Cubic TiMo3 from first principles

TiMo3 was derived from Fe (Im-3m) by replacing 75% of the Fe by Mo in an ordered pattern, then replacing Fe by Co, then replacing Co by Ti.

How was it computed?
The geometry is from PBE (VASP, 500 eV cutoff) under symmetry constraints. Values from the machine-learned potential PET-OMat-S follow a separate relaxation.

Computing times, on virtual CPUs of a shared server
Method | k-points | One run
PBE (VASP) | 9×9×9 | 2.3 min on 4 CPUs
PET-OMat-S | n/a | under 1 s on 1 CPU
One run is the wall time to compute the 8-atom cell from scratch, at fixed geometry with those k-points, plus any analysis of its bands, orbitals and charges, which differs between methods.

The density of states is a broadened average over interpolated bands, and can be 20% or more from the value at the Fermi level itself.

Where are the atoms?
{"space_group": "Fm-3m (No. 225)", "abc_angstrom": [6.315, 6.315, 6.315], "angles": [90, 90, 90], "sites": [["Mo", "8c", 0.25, 0.25, 0.25], ["Mo", "4a", 0, 0, 0], ["Ti", "4b", 0, 0, 0.5]]}

What is known of its stability?
At 0 K, local-orbital PBE in the program SIESTA finds no imaginary vibration at the zone centre.

What does the calculation predict?
Property | Method and value
Formation energy (eV/atom) | PBE gives −0.117, PET-OMat-S gives −0.110
Volume per atom (Å³) | PBE gives 15.74, PET-OMat-S gives 15.70
Bulk modulus (GPa) | PET-OMat-S gives 214
Density of states within 0.4 eV of E_F (states/eV per atom) | PBE gives 0.81

It has no band gap in PBE, and the states at the Fermi level are mainly Mo d and Ti d.